Relaxed structures: Mg4Pt3

Films of Mg4Pt3 with (0001) faces were cut to different thicknesses. Each has the bulk's composition, and bare surfaces. The in-plane lattice was held at the bulk's, and all atoms relaxed.

Mg4Pt3 (R-3m), relaxed in GAM (VASP):
{"group": "R-3m", "cell": {"a": 4.528, "c": 21.848}, "sites": [["Mg", "6c", 0, 0, 0.1272], ["Mg", "6c", 0, 0, 0.3791], ["Pt", "3a", 0, 0, 0], ["Pt", "6c", 0, 0, 0.2523]]}

Mg4Pt3 (R-3m), relaxed in r2SCAN+SOC (our DFT code):
{"group": "R-3m", "cell": {"a": 4.448, "c": 21.23}, "sites": [["Mg", "6c", 0, 0, 0.1286], ["Mg", "6c", 0, 0, 0.382], ["Pt", "3a", 0, 0, 0], ["Pt", "6c", 0, 0, 0.2543]]}

The (0001) surface of Mg4Pt3 (R-3m), 7.1 Å film, relaxed in r2SCAN (our DFT code):
7
Lattice="4.4529 0 0 -2.2265 3.8564 0 0 0 18.4498" pbc="T T F"
Mg 0 2.571 6.569
Pt 0 0 7.534
Mg 2.226 1.285 8.23
Pt 0 2.571 9.225
Mg 0 0 10.22
Pt 2.226 1.285 10.916
Mg 0 2.571 11.881

The (0001) surface of Mg4Pt3 (R-3m), 7.1 Å film, relaxed in PBEsol (our DFT code):
7
Lattice="4.4451 0 0 -2.2225 3.8495 0 0 0 18.4498" pbc="T T F"
Mg 0 2.566 6.567
Pt 0 0 7.553
Mg 2.223 1.283 8.223
Pt 0 2.566 9.225
Mg 0 0 10.227
Pt 2.223 1.283 10.897
Mg 0 2.566 11.883

The (0001) surface of Mg4Pt3 (R-3m), 7.1 Å film, relaxed in GAM (VASP):
7
Lattice="4.5278 0 0 -2.2639 3.9212 0 0 0 18.4498" pbc="T T F"
Mg 0 2.614 6.538
Pt 0 0 7.441
Mg 2.264 1.307 8.248
Pt 0 2.614 9.225
Mg 0 0 10.201
Pt 2.264 1.307 11.009
Mg 0 2.614 11.911

The (0001) surface of Mg4Pt3 (R-3m), 7.1 Å film, relaxed in r2SCAN+SOC (our DFT code):
7
Lattice="4.447 0 0 -2.2235 3.8512 0 0 0 18.4498" pbc="T T F"
Mg 0 2.567 6.568
Pt 0 0 7.546
Mg 2.224 1.284 8.221
Pt 0 2.567 9.225
Mg 0 0 10.229
Pt 2.224 1.284 10.904
Mg 0 2.567 11.882

The (0001) surface of Mg4Pt3 (R-3m), 14.1 Å film, relaxed in r2SCAN (our DFT code):
14
Lattice="4.4529 0 0 -2.2265 3.8564 0 0 0 25.5051" pbc="T T F"
Mg 0 2.571 6.553
Pt 0 0 7.499
Mg 2.226 1.285 8.18
Pt 0 2.571 9.227
Mg 0 0 10.198
Pt 2.226 1.285 10.89
Mg 0 2.571 11.945
Mg 2.226 1.285 13.56
Pt 0 2.571 14.615
Mg 0 0 15.307
Pt 2.226 1.285 16.279
Mg 0 2.571 17.325
Pt 0 0 18.006
Mg 2.226 1.285 18.952

The (0001) surface of Mg4Pt3 (R-3m), 14.1 Å film, relaxed in PBEsol (our DFT code):
14
Lattice="4.4451 0 0 -2.2225 3.8495 0 0 0 25.5051" pbc="T T F"
Mg 0 2.566 6.564
Pt 0 0 7.535
Mg 2.223 1.283 8.189
Pt 0 2.566 9.237
Mg 0 0 10.224
Pt 2.223 1.283 10.88
Mg 0 2.566 11.953
Mg 2.223 1.283 13.552
Pt 0 2.566 14.625
Mg 0 0 15.281
Pt 2.223 1.283 16.268
Mg 0 2.566 17.316
Pt 0 0 17.97
Mg 2.223 1.283 18.941

The (0001) surface of Mg4Pt3 (R-3m), 14.1 Å film, relaxed in GAM (VASP):
14
Lattice="4.5278 0 0 -2.2639 3.9212 0 0 0 25.5051" pbc="T T F"
Mg 0 2.614 6.42
Pt 0 0 7.298
Mg 2.264 1.307 8.107
Pt 0 2.614 9.12
Mg 0 0 10.076
Pt 2.264 1.307 10.873
Mg 0 2.614 11.897
Mg 2.264 1.307 13.608
Pt 0 2.614 14.632
Mg 0 0 15.43
Pt 2.264 1.307 16.386
Mg 0 2.614 17.398
Pt 0 0 18.208
Mg 2.264 1.307 19.085

The (0001) surface of Mg4Pt3 (R-3m), 14.1 Å film, relaxed in r2SCAN+SOC (our DFT code):
14
Lattice="4.447 0 0 -2.2235 3.8512 0 0 0 25.5051" pbc="T T F"
Mg 0 2.567 6.562
Pt 0 0 7.518
Mg 2.224 1.284 8.179
Pt 0 2.567 9.235
Mg 0 0 10.212
Pt 2.224 1.284 10.882
Mg 0 2.567 11.95
Mg 2.224 1.284 13.555
Pt 0 2.567 14.623
Mg 0 0 15.293
Pt 2.224 1.284 16.27
Mg 0 2.567 17.326
Pt 0 0 17.987
Mg 2.224 1.284 18.944

The (0001) surface of Mg4Pt3 (R-3m), 21.2 Å film, relaxed in r2SCAN (our DFT code):
21
Lattice="4.4529 0 0 -2.2265 3.8564 0 0 0 32.5605" pbc="T T F"
Mg 0 2.571 6.524
Pt 0 0 7.471
Mg 2.226 1.285 8.154
Pt 0 2.571 9.198
Mg 0 0 10.17
Pt 2.226 1.285 10.863
Mg 0 2.571 11.925
Mg 2.226 1.285 13.546
Pt 0 2.571 14.583
Mg 0 0 15.254
Pt 2.226 1.285 16.28
Mg 0 2.571 17.307
Pt 0 0 17.978
Mg 2.226 1.285 19.014
Mg 0 0 20.636
Pt 2.226 1.285 21.698
Mg 0 2.571 22.391
Pt 0 0 23.362
Mg 2.226 1.285 24.406
Pt 0 2.571 25.089
Mg 0 0 26.036

The (0001) surface of Mg4Pt3 (R-3m), 21.2 Å film, relaxed in PBEsol (our DFT code):
21
Lattice="4.4451 0 0 -2.2225 3.8495 0 0 0 32.5605" pbc="T T F"
Mg 0 2.566 6.553
Pt 0 0 7.525
Mg 2.223 1.283 8.181
Pt 0 2.566 9.227
Mg 0 0 10.212
Pt 2.223 1.283 10.87
Mg 0 2.566 11.949
Mg 2.223 1.283 13.552
Pt 0 2.566 14.61
Mg 0 0 15.243
Pt 2.223 1.283 16.28
Mg 0 2.566 17.318
Pt 0 0 17.951
Mg 2.223 1.283 19.008
Mg 0 0 20.611
Pt 2.223 1.283 21.69
Mg 0 2.566 22.348
Pt 0 0 23.334
Mg 2.223 1.283 24.38
Pt 0 2.566 25.035
Mg 0 0 26.008

The (0001) surface of Mg4Pt3 (R-3m), 21.2 Å film, relaxed in GAM (VASP):
21
Lattice="4.5278 0 0 -2.2639 3.9212 0 0 0 32.5605" pbc="T T F"
Mg 0 2.614 6.277
Pt 0 0 7.157
Mg 2.264 1.307 7.967
Pt 0 2.614 8.98
Mg 0 0 9.932
Pt 2.264 1.307 10.735
Mg 0 2.614 11.769
Mg 2.264 1.307 13.486
Pt 0 2.614 14.496
Mg 0 0 15.28
Pt 2.264 1.307 16.28
Mg 0 2.614 17.281
Pt 0 0 18.064
Mg 2.264 1.307 19.074
Mg 0 0 20.792
Pt 2.264 1.307 21.825
Mg 0 2.614 22.629
Pt 0 0 23.58
Mg 2.264 1.307 24.594
Pt 0 2.614 25.404
Mg 0 0 26.283

The (0001) surface of Mg4Pt3 (R-3m), 21.2 Å film, relaxed in r2SCAN+SOC (our DFT code):
21
Lattice="4.447 0 0 -2.2235 3.8512 0 0 0 32.5605" pbc="T T F"
Mg 0 2.567 6.544
Pt 0 0 7.502
Mg 2.224 1.284 8.164
Pt 0 2.567 9.218
Mg 0 0 10.195
Pt 2.224 1.284 10.865
Mg 0 2.567 11.938
Mg 2.224 1.284 13.549
Pt 0 2.567 14.599
Mg 0 0 15.247
Pt 2.224 1.284 16.28
Mg 0 2.567 17.314
Pt 0 0 17.961
Mg 2.224 1.284 19.011
Mg 0 0 20.622
Pt 2.224 1.284 21.695
Mg 0 2.567 22.366
Pt 0 0 23.342
Mg 2.224 1.284 24.396
Pt 0 2.567 25.058
Mg 0 0 26.017
